Relaxed structures: NaScZn4N4

Films of NaScZn4N4 with (100) faces were cut to different thicknesses. Each has the bulk's composition, and bare surfaces. Indices refer to the conventional cell of the ordered crystal (P2/m). On the hexagonal axes of the simpler crystal in which Na and Sc aren't told apart, (100) is of the type {0001}. The in-plane lattice was held at the bulk's, and all atoms relaxed.

The (100) surface of NaScZn4N4 (P2/m), 5.8 Å film, relaxed in PBEsol:
10
Lattice="3.3429 0 0 0 5.8209 0 0 0 17.1462" pbc="T T F"
Zn 1.671 1.04 6.53
Zn 0 3.843 6.708
N 0 1.899 6.98
N 1.671 4.95 7.261
Sc 0 0.033 8.573
Na 1.671 2.944 8.573
N 1.671 0.937 9.885
N 0 3.989 10.167
Zn 0 2.045 10.438
Zn 1.671 4.847 10.616

The (100) surface of NaScZn4N4 (P2/m), 11.5 Å film, relaxed in PBEsol:
20
Lattice="3.3429 0 0 0 5.8209 0 0 0 22.9199" pbc="T T F"
Zn 1.671 1.119 6.412
Zn 0 3.919 6.65
N 0 1.963 6.92
N 1.671 5.017 7.138
Sc 0 0.229 8.415
Na 1.671 3.024 8.587
N 1.671 0.969 9.712
N 0 3.994 10.204
Zn 1.671 4.948 10.487
Zn 0 1.985 10.588
Zn 0 3.969 12.332
Zn 1.671 1.006 12.433
N 0 1.96 12.715
N 1.671 4.984 13.208
Na 1.671 2.93 14.333
Sc 0 5.725 14.505
N 1.671 0.936 15.782
N 0 3.991 16
Zn 0 2.035 16.269
Zn 1.671 4.835 16.508

The (100) surface of NaScZn4N4 (P2/m), 17.3 Å film, relaxed in PBEsol:
30
Lattice="3.3429 0 0 0 5.8209 0 0 0 28.6935" pbc="T T F"
Zn 1.671 1.057 6.5
Zn 0 3.853 6.702
N 0 1.906 6.976
N 1.671 4.962 7.229
Sc 0 0.089 8.523
Na 1.671 2.964 8.599
N 1.671 0.945 9.827
N 0 4.001 10.137
Zn 0 2.024 10.549
Zn 1.671 4.901 10.606
Zn 1.671 1.063 12.284
Zn 0 3.938 12.36
N 0 1.954 12.775
N 1.671 5.017 13.064
Sc 0 0.1 14.347
Na 1.671 3.01 14.347
N 1.671 1.003 15.629
N 0 4.066 15.919
Zn 0 2.082 16.334
Zn 1.671 4.957 16.41
Zn 1.671 1.119 18.088
Zn 0 3.996 18.144
N 0 2.019 18.556
N 1.671 5.075 18.866
Na 1.671 3.056 20.095
Sc 0 0.11 20.171
N 1.671 1.058 21.465
N 0 4.114 21.717
Zn 0 2.167 21.991
Zn 1.671 4.963 22.194
